Relaxed structures: TiSnS4

Biaxial strain was applied to TiSnS4 in the (100) plane. Positive strain is tensile. Indices refer to the conventional cell of the ordered crystal (Imma). The atoms and the rest of the lattice relaxed, so that the only stress is the imposed one.

TiSnS4 (Imma), -0.75% biaxial strain in the (100) plane, relaxed in PBE (VASP):
{"group": "Imma", "cell": {"a": 7.003, "b": 7.379, "c": 10.307}, "sites": [["S", "8h", 0, 0.0191, 0.2544], ["S", "8i", 0.2455, 0.25, 0.4915], ["Sn", "4a", 0, 0, 0], ["Ti", "4c", 0.25, 0.25, 0.25]]}

TiSnS4 (Imma), +0.75% biaxial strain in the (100) plane, relaxed in PBE (VASP):
{"group": "Imma", "cell": {"a": 6.961, "b": 7.491, "c": 10.463}, "sites": [["S", "8h", 0, 0.0214, 0.2522], ["S", "8i", 0.2458, 0.25, 0.4891], ["Sn", "4a", 0, 0, 0], ["Ti", "4c", 0.25, 0.25, 0.25]]}

TiSnS4 (Imma), +1.5% biaxial strain in the (100) plane, relaxed in PBE (VASP):
{"group": "Imma", "cell": {"a": 6.943, "b": 7.547, "c": 10.541}, "sites": [["S", "8h", 0, 0.0227, 0.2512], ["S", "8i", 0.2461, 0.25, 0.488], ["Sn", "4a", 0, 0, 0], ["Ti", "4c", 0.25, 0.25, 0.25]]}

TiSnS4 (Imma), +1.5% biaxial strain in the (100) plane, other dimensions held, relaxed in PBE (VASP):
{"group": "Imma", "cell": {"a": 6.98, "b": 7.547, "c": 10.541}, "sites": [["S", "8h", 0, 0.0232, 0.2512], ["S", "8i", 0.2471, 0.25, 0.488], ["Sn", "4a", 0, 0, 0], ["Ti", "4c", 0.25, 0.25, 0.25]]}
